Relaxed structures: Ti5Te4

In Ti5Te4, one Ti atom in 15 (12-fold site) was replaced by Na, Sb or Ta. All runs used one cell of 27 atoms, in which the atoms and the lattice relaxed.

Ti5Te4 (I4/m), relaxed in SG4 (VASP):
{"group": "I4/m", "cell": {"a": 10.07, "c": 3.634}, "sites": [["Te", "8h", 0.0548, 0.7175, 0], ["Ti", "2a", 0, 0, 0], ["Ti", "8h", 0.127, 0.1882, 0.5]]}

Na substituting for Ti (12-fold site) in Ti5Te4 (I4/m), 1 in 15, relaxed in r2SCAN (VASP):
{"group": "I4/m", "cell": {"a": 10.216, "c": 11.439}, "sites": [["Na", "2a", 0, 0, 0], ["Te", "8h", 0.0635, 0.2753, 0], ["Te", "16i", 0.0614, 0.2793, 0.3355], ["Ti", "4e", 0, 0, 0.3392], ["Ti", "8h", 0.119, 0.8134, 0.5], ["Ti", "16i", 0.1207, 0.8127, 0.1766]]}

Na substituting for Ti (12-fold site) in Ti5Te4 (I4/m), 1 in 15, relaxed in PBEsol (VASP):
{"group": "I4/m", "cell": {"a": 10.115, "c": 11.086}, "sites": [["Na", "2a", 0, 0, 0], ["Te", "8h", 0.0583, 0.2812, 0], ["Te", "16i", 0.0567, 0.2811, 0.3347], ["Ti", "4e", 0, 0, 0.3386], ["Ti", "8h", 0.1247, 0.8122, 0.5], ["Ti", "16i", 0.1265, 0.8101, 0.1736]]}

Na substituting for Ti (12-fold site) in Ti5Te4 (I4/m), 1 in 15, relaxed in SG4 (VASP):
{"group": "I4/m", "cell": {"a": 10.102, "c": 11.015}, "sites": [["Na", "2a", 0, 0, 0], ["Te", "8h", 0.0565, 0.2836, 0], ["Te", "16i", 0.0551, 0.2819, 0.3343], ["Ti", "4e", 0, 0, 0.3383], ["Ti", "8h", 0.1268, 0.8118, 0.5], ["Ti", "16i", 0.1284, 0.8093, 0.1724]]}

Sb substituting for Ti (12-fold site) in Ti5Te4 (I4/m), 1 in 15, relaxed in r2SCAN (VASP):
{"group": "I4/m", "cell": {"a": 10.384, "c": 10.976}, "sites": [["Sb", "2a", 0, 0, 0], ["Te", "8h", 0.0704, 0.3156, 0], ["Te", "16i", 0.0621, 0.2655, 0.3234], ["Ti", "4e", 0, 0, 0.2853], ["Ti", "8h", 0.1129, 0.8251, 0.5], ["Ti", "16i", 0.1236, 0.8039, 0.1414]]}

Sb substituting for Ti (12-fold site) in Ti5Te4 (I4/m), 1 in 15, relaxed in PBEsol (VASP):
{"group": "I4/m", "cell": {"a": 10.222, "c": 10.733}, "sites": [["Sb", "2a", 0, 0, 0], ["Te", "8h", 0.0645, 0.317, 0], ["Te", "16i", 0.0575, 0.2701, 0.3244], ["Ti", "4e", 0, 0, 0.2942], ["Ti", "8h", 0.119, 0.8222, 0.5], ["Ti", "16i", 0.1276, 0.8041, 0.1461]]}

Sb substituting for Ti (12-fold site) in Ti5Te4 (I4/m), 1 in 15, relaxed in SG4 (VASP):
{"group": "I4/m", "cell": {"a": 10.198, "c": 10.682}, "sites": [["Sb", "2a", 0, 0, 0], ["Te", "8h", 0.0624, 0.3181, 0], ["Te", "16i", 0.0558, 0.2717, 0.3245], ["Ti", "4e", 0, 0, 0.2964], ["Ti", "8h", 0.1212, 0.8213, 0.5], ["Ti", "16i", 0.1293, 0.8039, 0.1468]]}

Ta substituting for Ti (12-fold site) in Ti5Te4 (I4/m), 1 in 15, relaxed in r2SCAN (VASP):
{"group": "I4/m", "cell": {"a": 10.212, "c": 11.245}, "sites": [["Ta", "2a", 0, 0, 0], ["Te", "8h", 0.0609, 0.2839, 0], ["Te", "16i", 0.0609, 0.2766, 0.3322], ["Ti", "4e", 0, 0, 0.3293], ["Ti", "8h", 0.1197, 0.8153, 0.5], ["Ti", "16i", 0.1194, 0.8143, 0.1627]]}

Ta substituting for Ti (12-fold site) in Ti5Te4 (I4/m), 1 in 15, relaxed in PBEsol (VASP):
{"group": "I4/m", "cell": {"a": 10.092, "c": 10.944}, "sites": [["Ta", "2a", 0, 0, 0], ["Te", "8h", 0.0568, 0.2865, 0], ["Te", "16i", 0.0567, 0.2801, 0.3324], ["Ti", "4e", 0, 0, 0.3308], ["Ti", "8h", 0.1247, 0.8134, 0.5], ["Ti", "16i", 0.1244, 0.8129, 0.1635]]}

Ta substituting for Ti (12-fold site) in Ti5Te4 (I4/m), 1 in 15, relaxed in SG4 (VASP):
{"group": "I4/m", "cell": {"a": 10.076, "c": 10.884}, "sites": [["Ta", "2a", 0, 0, 0], ["Te", "8h", 0.0551, 0.2875, 0], ["Te", "16i", 0.0551, 0.2814, 0.3325], ["Ti", "4e", 0, 0, 0.3311], ["Ti", "8h", 0.1267, 0.8126, 0.5], ["Ti", "16i", 0.1264, 0.8123, 0.1637]]}
